Relaxed structures from a DFT study of Sc on Hf's site in HfO2 (P21/c)

They can include metastable forms and reference structures, such as a clean host or a free molecule. Learned potentials proposed many of the starting structures, and made any amorphous part.

A periodic cell (Hf23O48Sc, charge +3), relaxed in HSE06:
72
Lattice="5.9776 -5.1817 -5.2301 5.9776 5.1817 -5.2301 3.3847 0 10.4407" pbc="T T T"
O 8.491 0.929 -7.015
Hf 10.161 -0.239 -6.762
Hf 7.259 -2.766 -6.32
Hf 7.303 2.421 -6.287
O 8.994 -1.717 -5.992
O 10.816 1.269 -5.317
O 6.151 3.924 -5.173
O 6.203 -1.253 -5.105
O 11.337 -1.267 -5.149
O 8.003 -3.497 -4.355
O 8.025 1.831 -4.309
Hf 9.856 2.633 -4.184
Hf 9.789 -2.388 -4.135
Sc 6.466 -4.919 -3.879
Hf 6.854 0.227 -3.694
Hf 12.029 0.153 -3.738
O 8.576 -0.886 -3.45
O 10.448 1.245 -2.731
O 5.307 1.354 -2.707
O 5.309 -3.763 -2.642
O 10.908 -1.364 -2.535
O 5.777 -1.256 -2.511
O 5.76 3.869 -2.522
O 12.8 0.919 -1.939
O 2.504 0.927 -1.767
O 7.628 0.859 -1.795
Hf 14.455 -0.23 -1.582
Hf 4.204 -0.169 -1.495
Hf 9.343 -0.234 -1.544
Hf 6.35 -2.67 -1.087
Hf 6.452 2.401 -1.124
O 8.181 -1.838 -0.927
O 8.222 3.52 -0.878
O 2.997 -1.584 -0.593
O 10.007 1.247 -0.135
O 4.885 1.261 -0.089
O 5.405 -1.29 0.079
O 10.425 -1.276 0.103
O 7.251 -3.625 0.567
O 7.218 1.72 0.751
O 12.332 1.656 0.753
Hf 8.892 -2.417 1.053
Hf 8.943 2.76 1.08
Hf 6.059 0.246 1.502
Hf 11.106 0.203 1.525
O 7.692 -0.946 1.78
O 12.817 -0.883 1.825
O 7.74 4.244 1.783
O 2.333 -0.269 2.115
O 9.563 -3.846 2.473
O 4.455 1.291 2.524
O 9.548 1.326 2.486
O 4.838 -1.404 2.641
O 10.022 -1.327 2.717
O 10.055 3.843 2.713
O 1.866 0.519 3.065
O 6.759 0.876 3.374
Hf 8.476 -0.208 3.69
Hf 3.67 -0.264 3.866
Hf 5.636 -2.886 4.132
Hf 5.609 2.401 4.138
O 7.244 -1.657 4.446
O 7.249 3.512 4.425
O 9.024 -3.859 5.036
O 4.071 1.243 5.15
O 9.157 1.262 5.104
O 4.589 -1.298 5.373
O 6.359 1.684 6.014
Hf 8 -2.329 6.305
Hf 8.03 2.798 6.302
Hf 5.172 0.229 6.802
O 6.813 -0.92 7.138

A periodic cell (Hf23O48Sc, charge +2, net moment 1 μB), relaxed in HSE06:
72
Lattice="5.9776 -5.1817 -5.2301 5.9776 5.1817 -5.2301 3.3847 0 10.4407" pbc="T T T"
O 8.454 0.839 -7.034
Hf 10.148 -0.236 -6.737
Hf 7.285 2.361 -6.328
O 8.961 -1.827 -5.892
O 10.79 1.282 -5.311
O 6.156 3.853 -5.155
O 6.263 -1.296 -5.128
O 11.35 -1.224 -5.134
O 8.011 1.728 -4.423
Hf 9.934 -2.314 -4.101
Hf 9.69 2.816 -4.127
Hf 6.858 0.206 -3.72
Hf 12.011 0.249 -3.722
O 7.968 -3.32 -3.416
O 8.61 -0.886 -3.419
O 5.297 1.312 -2.729
O 10.441 1.347 -2.729
O 5.336 -3.901 -2.639
O 5.76 -1.315 -2.523
O 10.931 -1.307 -2.518
O 5.746 3.821 -2.502
O 7.941 -3.802 -2.186
O 7.647 0.917 -1.863
O 12.822 0.968 -1.918
O 2.459 0.885 -1.76
Hf 14.46 -0.226 -1.554
Hf 4.166 -0.19 -1.537
Hf 9.33 -0.193 -1.54
Hf 6.274 -2.71 -1.059
Hf 6.457 2.368 -1.123
O 3.02 -1.718 -0.787
O 8.068 -1.654 -0.82
O 8.118 3.594 -0.818
O 4.861 1.281 -0.116
O 10.016 1.268 -0.133
O 5.324 -1.255 0.105
O 10.429 -1.272 0.074
O 7.267 -3.634 0.535
O 7.216 1.698 0.734
O 12.382 1.629 0.752
Hf 8.876 -2.395 0.994
Hf 8.902 2.818 1.063
Sc 0.72 -0.023 1.484
Hf 6.052 0.223 1.494
Hf 11.12 0.209 1.494
O 7.673 -0.967 1.814
O 2.579 -0.785 1.837
O 7.701 4.258 1.843
O 12.78 -0.956 1.874
O 9.541 -3.847 2.426
O 4.519 1.345 2.472
O 9.554 1.331 2.46
O 4.936 -1.33 2.723
O 10.005 -1.327 2.656
O 10.033 3.849 2.702
O 6.79 0.896 3.368
Hf 3.487 -0.256 3.675
Hf 8.452 -0.219 3.68
Hf 10.61 -2.734 3.977
Hf 5.619 -2.824 4.136
Hf 5.6 2.379 4.127
O 7.312 -1.707 4.465
O 7.235 3.531 4.457
O 9.308 -3.918 5.112
O 4.02 1.239 5.055
O 9.105 1.22 5.093
O 4.511 -1.274 5.318
O 6.31 1.679 6.001
Hf 8.074 -2.404 6.316
Hf 7.997 2.766 6.3
Hf 5.141 0.186 6.736
O 6.838 -0.912 7.047

A periodic cell (Hf23O48Sc, charge +1), relaxed in DD-RSH-CAM:
72
Lattice="5.9776 -5.1817 -5.2301 5.9776 5.1817 -5.2301 3.3847 0 10.4407" pbc="T T T"
O 8.455 0.842 -7.044
Hf 10.152 -0.235 -6.73
Hf 7.29 2.372 -6.326
O 8.94 -1.833 -5.883
O 10.843 1.263 -5.345
O 6.246 -1.286 -5.128
O 11.297 -1.252 -5.104
O 6.16 3.864 -5.145
O 8.037 1.712 -4.464
Hf 9.728 2.8 -4.154
Hf 9.827 -2.337 -4.052
Hf 6.876 0.219 -3.721
Hf 12.008 0.228 -3.73
O 7.965 -3.46 -3.527
O 8.62 -0.819 -3.417
O 5.297 -3.885 -2.666
O 5.301 1.322 -2.732
O 10.463 1.345 -2.743
O 5.763 -1.312 -2.529
O 10.896 -1.324 -2.502
O 5.737 3.836 -2.479
O 7.865 -3.962 -2.188
O 7.638 0.944 -1.865
O 12.81 0.956 -1.915
O 2.464 0.884 -1.776
Hf 4.179 -0.196 -1.54
Hf 9.32 -0.177 -1.54
Hf 14.457 -0.224 -1.544
Hf 6.356 -2.742 -1.123
Hf 6.432 2.379 -1.102
O 3.027 -1.719 -0.8
O 8.09 -1.635 -0.807
O 8.091 3.6 -0.78
O 4.859 1.265 -0.108
O 10.019 1.279 -0.143
O 5.342 -1.272 0.086
O 10.432 -1.262 0.089
O 7.265 -3.618 0.56
O 12.371 1.638 0.742
O 7.217 1.686 0.732
Hf 8.873 -2.388 0.992
Hf 8.892 2.819 1.061
Sc 0.785 0.033 1.517
Hf 6.039 0.213 1.49
Hf 11.125 0.212 1.496
O 7.679 -0.957 1.822
O 2.597 -0.909 1.843
O 12.772 -0.962 1.886
O 7.69 4.249 1.858
O 9.553 -3.846 2.418
O 4.522 1.33 2.481
O 9.565 1.333 2.456
O 4.939 -1.323 2.724
O 9.996 -1.325 2.669
O 10.021 3.856 2.7
O 6.797 0.908 3.358
Hf 3.433 -0.253 3.644
Hf 8.449 -0.21 3.679
Hf 10.604 -2.742 3.982
Hf 5.618 -2.814 4.128
Hf 5.595 2.374 4.13
O 7.307 -1.701 4.46
O 7.237 3.534 4.468
O 9.281 -3.91 5.086
O 4.028 1.246 5.052
O 9.116 1.232 5.088
O 4.49 -1.273 5.316
O 6.323 1.676 5.992
Hf 8.077 -2.405 6.312
Hf 8.011 2.785 6.303
Hf 5.145 0.19 6.726
O 6.839 -0.911 7.046

A periodic cell (Hf23O48Sc, charge -1), relaxed in DD-RSH-CAM:
72
Lattice="5.9776 -5.1817 -5.2301 5.9776 5.1817 -5.2301 3.3847 0 10.4407" pbc="T T T"
O 8.471 0.875 -7.046
Hf 10.208 -0.203 -6.774
Hf 7.312 -2.82 -6.297
Hf 7.298 2.392 -6.308
O 9.022 -1.706 -6.034
O 10.862 1.25 -5.342
O 6.212 -1.253 -5.108
O 11.325 -1.259 -5.11
O 6.196 3.914 -5.136
O 8.048 -3.45 -4.448
O 8.046 1.717 -4.436
Hf 9.735 -2.385 -4.157
Hf 9.756 2.817 -4.141
Hf 6.872 0.214 -3.707
Hf 11.984 0.212 -3.704
O 8.587 -0.867 -3.412
O 5.289 -3.839 -2.713
O 5.312 1.32 -2.744
O 10.42 1.338 -2.735
O 5.79 -1.333 -2.501
O 10.885 -1.327 -2.497
O 5.746 3.818 -2.487
O 7.63 -4.293 -1.803
O 2.512 0.873 -1.829
O 7.615 0.882 -1.825
O 12.727 0.878 -1.828
Hf 4.218 -0.221 -1.537
Hf 9.324 -0.211 -1.531
Hf 14.453 -0.207 -1.526
Hf 6.444 -2.827 -1.106
Hf 6.432 2.383 -1.097
O 3.045 -1.72 -0.802
O 8.152 -1.71 -0.8
O 8.148 3.465 -0.797
O 4.881 1.256 -0.132
O 9.989 1.259 -0.125
O 5.344 -1.255 0.11
O 10.455 -1.255 0.112
O 7.181 -3.462 0.798
O 7.183 1.715 0.791
O 12.292 1.718 0.784
Hf 8.896 -2.381 1.075
Hf 8.891 2.811 1.075
Sc 0.923 0.204 1.54
Hf 6.009 0.212 1.519
Hf 11.121 0.217 1.522
O 2.636 -0.888 1.826
O 7.725 -0.874 1.809
O 12.824 -0.872 1.794
O 7.719 4.306 1.814
O 9.57 -3.857 2.47
O 4.459 1.338 2.483
O 9.553 1.34 2.485
O 4.942 -1.332 2.727
O 10.021 -1.337 2.723
O 10.031 3.851 2.708
O 6.759 0.881 3.397
Hf 3.327 -0.211 3.671
Hf 8.465 -0.218 3.693
Hf 5.581 -2.8 4.135
Hf 5.58 2.379 4.131
O 7.286 -1.709 4.423
O 7.273 3.48 4.42
O 9.101 -3.897 5.065
O 4.023 1.262 5.097
O 9.127 1.253 5.094
O 4.477 -1.256 5.334
O 6.331 1.714 6.005
Hf 8.055 -2.409 6.303
Hf 8.048 2.828 6.297
Hf 5.158 0.212 6.735
O 6.864 -0.888 7.029

A periodic cell (Hf23O48Sc, net moment 1 μB), relaxed in DD-RSH-CAM:
72
Lattice="5.9776 -5.1817 -5.2301 5.9776 5.1817 -5.2301 3.3847 0 10.4407" pbc="T T T"
O 8.46 0.871 -7.052
Hf 10.181 -0.197 -6.768
Hf 7.293 2.385 -6.305
O 9.021 -1.713 -6
O 10.862 1.259 -5.344
O 6.245 -1.289 -5.113
O 11.363 -1.235 -5.113
O 6.179 3.886 -5.12
O 8.111 -3.515 -4.428
O 8.053 1.696 -4.436
Hf 9.886 -2.311 -4.142
Hf 9.751 2.816 -4.148
Hf 6.873 0.197 -3.712
Hf 12.016 0.252 -3.7
O 8.569 -0.957 -3.407
O 5.271 -3.855 -2.718
O 5.319 1.307 -2.739
O 10.427 1.339 -2.739
O 5.782 -1.34 -2.508
O 10.914 -1.308 -2.509
O 5.736 3.812 -2.483
O 7.624 -4.274 -1.846
O 2.496 0.88 -1.762
O 7.632 0.876 -1.846
O 12.749 0.904 -1.83
Hf 4.215 -0.223 -1.53
Hf 9.333 -0.213 -1.533
Hf 14.459 -0.207 -1.512
Hf 6.435 -2.821 -1.116
Hf 6.452 2.364 -1.109
O 3.04 -1.73 -0.803
O 8.144 -1.695 -0.8
O 8.148 3.474 -0.811
O 4.866 1.276 -0.122
O 9.989 1.264 -0.132
O 5.339 -1.245 0.104
O 10.457 -1.249 0.097
O 7.193 -3.455 0.775
O 7.179 1.717 0.778
O 12.299 1.717 0.775
Hf 8.894 -2.368 1.051
Hf 8.89 2.816 1.076
Hf 6.008 0.207 1.518
Hf 11.12 0.229 1.508
Sc 0.83 0.089 1.597
O 2.617 -0.867 1.802
O 7.718 -0.875 1.811
O 12.813 -0.884 1.805
O 7.729 4.315 1.824
O 9.575 -3.836 2.465
O 9.551 1.346 2.481
O 4.468 1.362 2.481
O 4.923 -1.32 2.725
O 10.019 -1.324 2.703
O 10.031 3.861 2.723
O 6.759 0.885 3.396
Hf 3.323 -0.195 3.664
Hf 8.453 -0.208 3.688
Hf 5.576 -2.788 4.133
Hf 10.662 -2.774 4.067
Hf 5.58 2.376 4.141
O 7.291 -1.701 4.432
O 7.269 3.482 4.432
O 9.159 -3.897 5.078
O 9.124 1.231 5.102
O 4.015 1.263 5.092
O 4.474 -1.252 5.34
O 6.314 1.706 6.019
Hf 8.051 -2.409 6.303
Hf 8.026 2.8 6.306
Hf 5.143 0.196 6.743
O 6.857 -0.883 7.042

A periodic cell (Hf23O48Sc, charge +3), relaxed in DD-RSH-CAM:
72
Lattice="5.9776 -5.1817 -5.2301 5.9776 5.1817 -5.2301 3.3847 0 10.4407" pbc="T T T"
O 8.461 0.882 -7.002
Hf 10.102 -0.284 -6.717
Hf 7.303 2.408 -6.278
O 8.961 -1.792 -5.917
O 10.84 1.243 -5.334
O 6.22 -1.294 -5.116
O 11.351 -1.26 -5.133
O 6.128 3.882 -5.14
O 8.031 1.821 -4.328
O 8.174 -3.64 -4.167
Hf 9.865 2.611 -4.224
Hf 9.913 -2.327 -4.089
Sc 6.325 -5.035 -3.776
Hf 6.895 0.192 -3.696
Hf 12.065 0.178 -3.726
O 8.627 -0.884 -3.434
O 5.326 1.315 -2.717
O 10.49 1.276 -2.734
O 5.238 -3.784 -2.648
O 5.784 -1.285 -2.53
O 10.953 -1.328 -2.511
O 5.715 3.829 -2.49
O 7.788 -4.491 -2.138
O 12.818 0.94 -1.925
O 7.635 0.847 -1.816
O 2.495 0.915 -1.78
Hf 14.452 -0.244 -1.569
Hf 4.205 -0.175 -1.506
Hf 9.346 -0.223 -1.547
Hf 6.386 -2.703 -1.123
Hf 6.478 2.366 -1.119
O 8.176 -1.788 -0.886
O 8.204 3.495 -0.886
O 2.997 -1.601 -0.614
O 4.896 1.248 -0.083
O 10.018 1.252 -0.141
O 5.412 -1.319 0.065
O 10.434 -1.274 0.103
O 7.269 -3.63 0.548
O 12.333 1.652 0.732
O 7.216 1.707 0.753
Hf 8.883 -2.406 1.029
Hf 8.929 2.759 1.071
Hf 6.051 0.229 1.502
Hf 11.119 0.203 1.512
O 7.674 -0.965 1.808
O 12.821 -0.904 1.845
O 2.34 0.387 1.803
O 7.752 4.249 1.804
O 9.559 -3.848 2.465
O 4.508 1.346 2.539
O 9.558 1.313 2.47
O 4.701 -1.347 2.611
O 10.014 -1.346 2.7
O 10.046 3.832 2.729
O 6.779 0.873 3.364
Hf 8.468 -0.207 3.683
Hf 3.553 -0.228 3.864
Hf 10.603 -2.77 4.046
Hf 5.615 -2.861 4.128
Hf 5.616 2.385 4.142
O 7.256 3.495 4.441
O 7.241 -1.657 4.453
O 9.108 -3.888 5.067
O 4.064 1.239 5.142
O 9.164 1.234 5.106
O 4.542 -1.28 5.353
O 6.348 1.657 6
Hf 8 -2.334 6.3
Hf 8.011 2.735 6.309
Hf 5.161 0.207 6.802
O 6.816 -0.926 7.13

A periodic cell (Hf23O48Sc, charge +2, net moment 1 μB), relaxed in DD-RSH-CAM:
72
Lattice="5.9776 -5.1817 -5.2301 5.9776 5.1817 -5.2301 3.3847 0 10.4407" pbc="T T T"
O 8.462 0.855 -7.04
Hf 10.165 -0.224 -6.731
Hf 7.283 2.378 -6.325
O 8.952 -1.818 -5.852
O 10.844 1.259 -5.331
O 6.235 -1.258 -5.126
O 11.32 -1.254 -5.106
O 6.16 3.875 -5.142
O 8.056 1.639 -4.46
Hf 9.92 -2.439 -4.105
Hf 9.726 2.793 -4.148
Hf 12.022 0.233 -3.728
Hf 6.74 0.278 -3.728
O 8.004 -3.386 -3.499
O 8.537 -0.89 -3.422
O 5.312 -3.871 -2.659
O 5.268 1.346 -2.725
O 10.43 1.306 -2.742
O 5.764 -1.295 -2.529
O 10.844 -1.331 -2.526
O 5.746 3.849 -2.482
O 7.896 -3.931 -2.178
O 7.635 0.937 -1.887
O 12.805 0.962 -1.92
O 2.466 0.895 -1.762
Hf 4.157 -0.207 -1.529
Hf 14.465 -0.21 -1.543
Hf 9.345 -0.145 -1.474
Hf 6.355 -2.739 -1.116
Hf 6.463 2.391 -1.113
O 3.015 -1.724 -0.784
O 8.097 -1.621 -0.84
O 8.108 3.595 -0.785
O 4.871 1.268 -0.107
O 10.017 1.288 -0.123
O 5.338 -1.276 0.084
O 10.436 -1.25 0.089
O 7.275 -3.611 0.553
O 12.373 1.642 0.747
O 7.222 1.686 0.729
Hf 8.892 -2.4 0.99
Hf 8.896 2.828 1.073
Sc 0.797 0.049 1.516
Hf 6.066 0.187 1.488
Hf 11.127 0.222 1.514
O 7.695 -0.966 1.818
O 2.6 -0.898 1.837
O 12.767 -0.949 1.901
O 7.689 4.252 1.863
O 9.558 -3.839 2.42
O 4.547 1.296 2.476
O 9.566 1.339 2.473
O 4.942 -1.352 2.718
O 10.005 -1.321 2.674
O 10.023 3.862 2.704
O 6.805 0.905 3.356
Hf 3.447 -0.257 3.643
Hf 8.45 -0.209 3.678
Hf 10.613 -2.727 3.991
Hf 5.626 -2.807 4.137
Hf 5.603 2.374 4.124
O 7.307 -1.699 4.461
O 7.225 3.557 4.469
O 4.033 1.253 5.045
O 9.291 -3.891 5.095
O 9.092 1.255 5.098
O 4.497 -1.265 5.321
O 6.318 1.691 5.988
Hf 8.07 -2.405 6.311
Hf 7.991 2.823 6.303
Hf 5.15 0.197 6.728
O 6.844 -0.904 7.055

A periodic cell (Hf23O48Sc, charge +3), relaxed in HSE06:
72
Lattice="5.9776 -5.1817 -5.2301 5.9776 5.1817 -5.2301 3.3847 0 10.4407" pbc="T T T"
O 8.455 0.876 -6.99
Hf 10.107 -0.285 -6.721
Hf 7.295 2.406 -6.279
O 8.968 -1.795 -5.924
O 10.829 1.244 -5.329
O 6.233 -1.294 -5.117
O 11.364 -1.257 -5.138
O 6.141 3.886 -5.142
O 8.022 1.836 -4.313
O 8.169 -3.626 -4.165
Hf 9.86 2.622 -4.217
Hf 9.92 -2.325 -4.09
Sc 6.316 -5.034 -3.771
Hf 6.891 0.197 -3.697
Hf 12.064 0.183 -3.725
O 8.634 -0.874 -3.448
O 5.315 1.315 -2.712
O 10.479 1.277 -2.733
O 5.223 -3.78 -2.642
O 5.794 -1.289 -2.533
O 10.962 -1.326 -2.515
O 5.724 3.823 -2.489
O 7.777 -4.501 -2.129
O 12.817 0.934 -1.916
O 7.631 0.834 -1.805
O 2.49 0.905 -1.768
Hf 14.454 -0.248 -1.565
Hf 4.207 -0.18 -1.507
Hf 9.351 -0.227 -1.542
Hf 6.388 -2.71 -1.124
Hf 6.481 2.363 -1.123
O 8.182 -1.8 -0.902
O 8.211 3.488 -0.898
O 2.996 -1.602 -0.62
O 4.892 1.246 -0.084
O 10.01 1.251 -0.139
O 5.42 -1.317 0.062
O 10.444 -1.274 0.103
O 7.269 -3.626 0.555
O 12.327 1.66 0.741
O 7.209 1.711 0.763
Hf 8.886 -2.401 1.029
Hf 8.933 2.757 1.069
Hf 6.046 0.229 1.508
Hf 11.117 0.206 1.51
O 7.678 -0.96 1.797
O 12.827 -0.895 1.833
O 2.341 0.399 1.788
O 7.758 4.255 1.793
O 9.55 -3.85 2.467
O 9.549 1.313 2.475
O 4.497 1.35 2.544
O 4.71 -1.344 2.608
O 10.026 -1.349 2.697
O 10.054 3.83 2.722
O 6.771 0.865 3.378
Hf 8.471 -0.213 3.684
Hf 3.554 -0.232 3.861
Hf 10.603 -2.775 4.048
Hf 5.614 -2.862 4.126
Hf 5.612 2.385 4.143
O 7.246 -1.665 4.443
O 7.261 3.487 4.43
O 9.099 -3.888 5.068
O 4.054 1.238 5.147
O 9.153 1.231 5.109
O 4.553 -1.28 5.351
O 6.341 1.666 6.013
Hf 8.003 -2.335 6.297
Hf 8.015 2.741 6.307
Hf 5.16 0.207 6.802
O 6.822 -0.922 7.121

A periodic cell (Hf23O48Sc, charge +2, net moment 1 μB), relaxed in HSE06:
72
Lattice="5.9776 -5.1817 -5.2301 5.9776 5.1817 -5.2301 3.3847 0 10.4407" pbc="T T T"
O 8.455 0.845 -7.031
Hf 10.161 -0.23 -6.727
Hf 7.281 2.368 -6.325
O 8.955 -1.824 -5.866
O 10.833 1.261 -5.331
O 6.244 -1.264 -5.13
O 11.334 -1.249 -5.112
O 6.173 3.873 -5.143
O 8.054 1.646 -4.444
Hf 9.921 -2.41 -4.101
Hf 9.728 2.796 -4.145
Hf 12.018 0.237 -3.728
Hf 6.76 0.257 -3.722
O 7.994 -3.356 -3.482
O 8.547 -0.893 -3.425
O 5.301 -3.873 -2.658
O 5.266 1.343 -2.722
O 10.425 1.313 -2.74
O 5.766 -1.299 -2.527
O 10.871 -1.328 -2.523
O 5.755 3.85 -2.486
O 7.889 -3.928 -2.171
O 7.636 0.93 -1.873
O 12.806 0.958 -1.911
O 2.456 0.884 -1.749
Hf 4.159 -0.206 -1.528
Hf 9.347 -0.155 -1.497
Hf 14.469 -0.215 -1.541
Hf 6.339 -2.737 -1.113
Hf 6.459 2.387 -1.114
O 8.093 -1.629 -0.85
O 3.02 -1.732 -0.792
O 8.108 3.599 -0.798
O 4.858 1.27 -0.104
O 10.006 1.285 -0.127
O 5.342 -1.27 0.086
O 10.44 -1.249 0.082
O 7.27 -3.609 0.555
O 7.216 1.695 0.738
O 12.368 1.646 0.756
Hf 8.894 -2.4 0.989
Hf 8.9 2.83 1.07
Sc 0.79 0.052 1.512
Hf 6.062 0.196 1.489
Hf 11.122 0.221 1.51
O 7.697 -0.961 1.805
O 2.607 -0.873 1.82
O 12.77 -0.946 1.89
O 7.694 4.257 1.854
O 9.546 -3.841 2.423
O 4.534 1.304 2.478
O 9.555 1.338 2.473
O 4.951 -1.35 2.714
O 10.013 -1.327 2.665
O 10.033 3.856 2.702
O 6.799 0.899 3.368
Hf 3.457 -0.256 3.646
Hf 8.456 -0.215 3.678
Hf 10.61 -2.731 3.991
Hf 5.624 -2.812 4.136
Hf 5.601 2.374 4.126
O 7.31 -1.706 4.451
O 7.231 3.55 4.462
O 4.024 1.25 5.049
O 9.284 -3.896 5.101
O 9.09 1.248 5.105
O 4.507 -1.264 5.316
O 6.313 1.697 6.003
Hf 8.073 -2.405 6.312
Hf 7.996 2.82 6.304
Hf 5.146 0.197 6.729
O 6.846 -0.899 7.045

A periodic cell (Hf23O48Sc, charge +2, net moment 1 μB), relaxed in DD-RSH-CAM:
72
Lattice="5.9776 -5.1817 -5.2301 5.9776 5.1817 -5.2301 3.3847 0 10.4407" pbc="T T T"
O 8.462 0.848 -7.047
Hf 10.15 -0.231 -6.739
Hf 7.287 2.365 -6.33
O 8.96 -1.827 -5.885
O 10.798 1.287 -5.312
O 6.143 3.847 -5.155
O 6.253 -1.298 -5.128
O 11.343 -1.223 -5.131
O 8.017 1.725 -4.438
Hf 9.934 -2.303 -4.095
Hf 9.686 2.815 -4.126
Hf 6.875 0.197 -3.719
Hf 12.019 0.25 -3.721
O 7.97 -3.335 -3.418
O 8.611 -0.893 -3.415
O 5.308 1.306 -2.736
O 10.451 1.346 -2.731
O 5.35 -3.896 -2.636
O 5.749 -1.314 -2.521
O 10.931 -1.303 -2.515
O 5.733 3.815 -2.497
O 7.944 -3.799 -2.192
O 7.65 0.926 -1.872
O 12.83 0.973 -1.927
O 2.465 0.896 -1.775
Hf 14.457 -0.228 -1.557
Hf 4.165 -0.184 -1.539
Hf 9.321 -0.197 -1.548
Hf 6.279 -2.696 -1.051
Hf 6.461 2.37 -1.124
O 3.013 -1.706 -0.777
O 8.064 -1.647 -0.805
O 8.117 3.595 -0.805
O 4.867 1.289 -0.116
O 10.024 1.267 -0.139
O 5.311 -1.253 0.107
O 10.42 -1.273 0.077
O 7.268 -3.635 0.529
O 12.39 1.621 0.742
O 7.219 1.692 0.725
Hf 8.869 -2.394 0.99
Hf 8.898 2.813 1.066
Sc 0.71 -0.038 1.488
Hf 6.051 0.222 1.494
Hf 11.122 0.207 1.492
O 7.666 -0.971 1.826
O 12.773 -0.965 1.887
O 2.569 -0.795 1.854
O 7.697 4.252 1.852
O 9.552 -3.845 2.422
O 4.522 1.344 2.469
O 9.564 1.328 2.458
O 4.927 -1.331 2.728
O 9.994 -1.323 2.66
O 10.025 3.852 2.702
O 6.793 0.903 3.357
Hf 3.486 -0.26 3.679
Hf 8.446 -0.214 3.681
Hf 10.611 -2.727 3.973
Hf 5.624 -2.827 4.136
Hf 5.599 2.382 4.126
O 7.306 -1.7 4.474
O 7.23 3.535 4.467
O 4.026 1.238 5.05
O 9.323 -3.919 5.11
O 9.117 1.219 5.092
O 4.504 -1.28 5.321
O 6.314 1.67 5.988
Hf 8.072 -2.403 6.313
Hf 7.994 2.761 6.3
Hf 5.143 0.184 6.733
O 6.832 -0.917 7.058
